Relaxed structures: CaCuFeGe2

Biaxial strain was applied to CaCuFeGe2 in the (001) plane. Positive strain is tensile. The atoms and the rest of the lattice relaxed, so that the only stress is the imposed one.

CaCuFeGe2 (I-4m2), spin-polarized, not the ground state, relaxed in PBEsol (GPAW):
{"group": "I-4m2", "cell": {"a": 4.055, "c": 10.236}, "sites": [["Ca", "2a", 0, 0, 0], ["Cu", "2c", 0, 0.5, 0.25], ["Fe", "2d", 0, 0.5, 0.75], ["Ge", "4e", 0, 0, 0.3742]]}

CaCuFeGe2 (I-4m2), -2.4% biaxial strain in the (001) plane, spin-polarized, not the ground state, relaxed in PBEsol (GPAW):
{"group": "I-4m2", "cell": {"a": 3.958, "c": 10.5}, "sites": [["Ca", "2a", 0, 0, 0], ["Cu", "2c", 0, 0.5, 0.25], ["Fe", "2d", 0, 0.5, 0.75], ["Ge", "4e", 0, 0, 0.3768]]}

CaCuFeGe2 (I-4m2), -2.4% biaxial strain in the (001) plane, spin-polarized, not the ground state, relaxed in r2SCAN (VASP) (doubtful):
{"group": "I-4m2", "cell": {"a": 4.003, "c": 10.595}, "sites": [["Ca", "2a", 0, 0, 0], ["Cu", "2c", 0, 0.5, 0.25], ["Fe", "2d", 0, 0.5, 0.75], ["Ge", "4e", 0, 0, 0.3793]]}

CaCuFeGe2 (I-4m2), -1.2% biaxial strain in the (001) plane, spin-polarized, not the ground state, relaxed in PBEsol (GPAW):
{"group": "I-4m2", "cell": {"a": 4.007, "c": 10.368}, "sites": [["Ca", "2a", 0, 0, 0], ["Cu", "2c", 0, 0.5, 0.25], ["Fe", "2d", 0, 0.5, 0.75], ["Ge", "4e", 0, 0, 0.3756]]}

CaCuFeGe2 (I-4m2), -1.2% biaxial strain in the (001) plane, spin-polarized, not the ground state, relaxed in r2SCAN (VASP) (doubtful):
{"group": "I-4m2", "cell": {"a": 4.052, "c": 10.472}, "sites": [["Ca", "2a", 0, 0, 0], ["Cu", "2c", 0, 0.5, 0.25], ["Fe", "2d", 0, 0.5, 0.75], ["Ge", "4e", 0, 0, 0.3779]]}

CaCuFeGe2 (I-4m2), +1.2% biaxial strain in the (001) plane, spin-polarized, not the ground state, relaxed in PBEsol (GPAW):
{"group": "I-4m2", "cell": {"a": 4.104, "c": 10.118}, "sites": [["Ca", "2a", 0, 0, 0], ["Cu", "2c", 0, 0.5, 0.25], ["Fe", "2d", 0, 0.5, 0.75], ["Ge", "4e", 0, 0, 0.3729]]}

CaCuFeGe2 (I-4m2), +1.2% biaxial strain in the (001) plane, spin-polarized, not the ground state, relaxed in r2SCAN (VASP):
{"group": "I-4m2", "cell": {"a": 4.15, "c": 10.182}, "sites": [["Ca", "2a", 0, 0, 0], ["Cu", "2c", 0, 0.5, 0.25], ["Fe", "2d", 0, 0.5, 0.75], ["Ge", "4e", 0, 0, 0.3731]]}

CaCuFeGe2 (I-4m2), +2.4% biaxial strain in the (001) plane, spin-polarized, not the ground state, relaxed in PBEsol (GPAW):
{"group": "I-4m2", "cell": {"a": 4.153, "c": 10.011}, "sites": [["Ca", "2a", 0, 0, 0], ["Cu", "2c", 0, 0.5, 0.25], ["Fe", "2d", 0, 0.5, 0.75], ["Ge", "4e", 0, 0, 0.3716]]}

CaCuFeGe2 (I-4m2), +2.4% biaxial strain in the (001) plane, spin-polarized, not the ground state, relaxed in r2SCAN (VASP):
{"group": "I-4m2", "cell": {"a": 4.199, "c": 10.085}, "sites": [["Ca", "2a", 0, 0, 0], ["Cu", "2c", 0, 0.5, 0.25], ["Fe", "2d", 0, 0.5, 0.75], ["Ge", "4e", 0, 0, 0.3717]]}

CaCuFeGe2 (I-4m2), +2.4% biaxial strain in the (001) plane, other dimensions held, spin-polarized, not the ground state, relaxed in PBEsol (GPAW):
{"group": "I-4m2", "cell": {"a": 4.153, "c": 10.237}, "sites": [["Ca", "2a", 0, 0, 0], ["Cu", "2c", 0, 0.5, 0.25], ["Fe", "2d", 0, 0.5, 0.75], ["Ge", "4e", 0, 0, 0.3718]]}

CaCuFeGe2 (I-4m2), +2.4% biaxial strain in the (001) plane, other dimensions held, spin-polarized, not the ground state, relaxed in r2SCAN (VASP):
{"group": "I-4m2", "cell": {"a": 4.199, "c": 10.337}, "sites": [["Ca", "2a", 0, 0, 0], ["Cu", "2c", 0, 0.5, 0.25], ["Fe", "2d", 0, 0.5, 0.75], ["Ge", "4e", 0, 0, 0.3719]]}
